Relaxed structures: TiFe2

The amount of Mn in TiFe2 was varied, by putting it in place of one Ti atom in cells of 36 and 12 atoms. In each cell the atoms and the lattice relaxed.

Mn substituting for Ti in TiFe2 (P63/mmc), 8.33% Mn, spin-polarized, relaxed in PBE (VASP) (doubtful):
{"group": "P31m", "cell": {"a": 8.245, "c": 7.751}, "sites": [["Fe", "3c", 0, 0.1638, 0.2507], ["Fe", "3c", 0, 0.3321, 0.4993], ["Fe", "3c", 0, 0.3353, 0.9999], ["Fe", "3c", 0, 0.502, 0.7485], ["Fe", "6d", 0.1638, 0.8306, 0.7501], ["Fe", "6d", 0.1687, 0.5032, 0.2497], ["Mn", "1a", 0, 0, 0.9421], ["Ti", "1a", 0, 0, 0.5739], ["Ti", "2b", "1/3", "2/3", 0.562], ["Ti", "2b", "1/3", "2/3", 0.9391], ["Ti", "3c", 0, 0.6675, 0.4369], ["Ti", "3c", 0, 0.6754, 0.0588]]}

Mn substituting for Ti in TiFe2 (P63/mmc), 25% Mn, spin-polarized, relaxed in PBE (VASP) (doubtful):
12
Lattice="4.7419 0 0 -2.371 4.1066 0 0 0 7.734" pbc="T T T"
Fe 0 0 0.001
Ti 0 2.738 0.418
Fe 1.209 0.698 1.936
Fe 3.533 0.698 1.936
Fe 2.371 2.711 1.936
Ti 0 2.738 3.383
Fe 0 0 3.848
Ti 2.371 1.369 4.428
Fe 0 1.387 5.787
Fe -1.17 3.413 5.787
Fe 1.17 3.413 5.787
Mn 2.371 1.369 7.289
